W2S3Te (Imm2)

The starting structure is that of WS2 (P6_3/mmc), with 1/4 of the S replaced by Te in one ordered arrangement.

Method
We optimised the atoms and lattice with plane-wave PBE+D3(BJ) in VASP, keeping the symmetry. For comparison we relaxed it with the machine-learned potential MACE-MPA-0+D3(BJ).

Computing times, on virtual CPUs of a shared server
Method | k-points | One run
PBE+D3(BJ) (VASP) | 7×7×7 | 5.7 min on 2 CPUs
MACE-MPA-0+D3(BJ) | n/a | under 1 s on 1 CPU
One run is the wall time to compute the 12-atom cell from scratch, at fixed geometry with those k-points, plus any analysis of its bands, orbitals and charges, which differs between methods.

Spin-orbit coupling is left out of the properties listed below, though the crystal holds Te and W. The formation energy's elemental references include the S8 molecule. In PBE+D3(BJ), the conduction edge lies off the points of symmetry and was only roughly located, which at times puts the electron mass 10% or more off. In PBE+D3(BJ), the valence edge lies off the points of symmetry and was only roughly located, which at times puts the hole mass 10% or more off.

Structure
The crystal is orthorhombic (Imm2). Its primitive cell in extended XYZ format, in Å:
12
Lattice="0 -3.2343 0 -5.5594 0 0 -2.7797 1.6172 -12.9106" pbc="T T T"
S -4.628 -1.617 -7.969
S -0.945 -1.617 -1.557
S -3.725 0 -11.353
S -3.712 0 -1.547
S -1.848 0 -4.941
S -6.492 -1.617 -11.363
Te -4.615 -1.617 -4.482
Te -1.836 0 -8.428
W -1.859 0 0
W -3.695 0 -6.463
W -4.646 -1.617 0
W -6.474 -1.617 -6.447

Stability
At 0 K, MACE-MPA-0+D3(BJ) finds no imaginary vibration in a supercell of 24 atoms.

Properties
Property | Method and value
Band gap (eV) | PBE+D3(BJ) gives 0.41
Formation energy (eV/atom) | PBE+D3(BJ) gives −0.698, MACE-MPA-0+D3(BJ) gives −0.683
Volume per atom (Å³) | PBE+D3(BJ) gives 19.35, MACE-MPA-0+D3(BJ) gives 19.59
Bulk modulus (GPa) | MACE-MPA-0+D3(BJ) gives 58
Harmonic-mean electron mass (m_e) | PBE+D3(BJ) gives 0.437
Harmonic-mean hole mass (m_e) | PBE+D3(BJ) gives 1.48

In PBE+D3(BJ) the gap is indirect; the valence edge is mainly W d and Te p; the conduction edge is mainly W d.